Sr4MgIn3 (R-3m)

The starting structure is a calculated one from the Alexandria database (agm005967683).

Method
r2SCAN: meta-GGA DFT (our DFT code), gave the structure
HSE06: hybrid DFT (our DFT code), relaxed for itself
PBEsol: plane-wave DFT (our DFT code), relaxed for itself

Computing times, on virtual CPUs of a shared AMD EPYC server
Method | k-points | One run
r2SCAN (our DFT code) | 8×8×8 | 1.9 min on 1 CPU
PBEsol (our DFT code) | 8×8×8 | 86 s on 1 CPU
mBEEF (VASP) | 8×8×8 | not given
r2SCAN+SOC (our DFT code) | 8×8×8 | 2.8 min on 4 CPUs
HSE12s+SOC (our DFT code) | 7×7×7 | 6.4 min on 16 CPUs
HSE06 (our DFT code) | 7×7×7 | 1.8 min on 12 CPUs
One run is the wall time to compute the 8-atom cell from scratch, at fixed geometry with those k-points, plus any analysis of its bands, orbitals and charges, which differs between methods.

HSE06 tends to make a metal's bands too wide and its moments too large, so a GGA is often nearer to measurement. The density of states is a broadened average over interpolated bands, and can be 20% or more from the value at the Fermi level itself.

Structure
The crystal is trigonal (R-3m). Its primitive cell in fractional coordinates:
a, b, c = 5.769, 5.769, 9.998 Å; α, β, γ = 106.77°, 90°, 60°
Mg 0 0 0
Sr 0.1273 0.7453 0.618
Sr 0.8727 0.2547 0.382
Sr 0.3775 0.2449 0.8674
Sr 0.6225 0.7551 0.1326
In 0.5 0 0.5
In 0.2535 0.493 0.2395
In 0.7465 0.507 0.7605

Properties
Property | Method and value
Formation energy (eV/atom) | r2SCAN gives −0.437, HSE06 gives −0.371, PBEsol gives −0.374
Volume per atom (Å³) | r2SCAN gives 33.96, HSE06 gives 34.31, PBEsol gives 32.54
Bulk modulus (GPa) | r2SCAN gives 28, HSE06 gives 27, PBEsol gives 29
Density of states within 0.4 eV of E_F (states/eV per atom) | r2SCAN gives 0.57, HSE06 gives 0.51, PBEsol gives 0.63
Shear modulus (GPa) | r2SCAN gives 19, HSE06 gives 18, PBEsol gives 19
Debye temperature from elasticity (K) | r2SCAN gives 211, HSE06 gives 207, PBEsol gives 208

It has no band gap in r2SCAN. It has none in HSE12s+SOC or HSE06 either.

Stability
At 0 K, PBEsol finds no imaginary vibration at the zone centre, though the machine-learned potential PET-OMat-S finds a vibration that is very soft or unstable.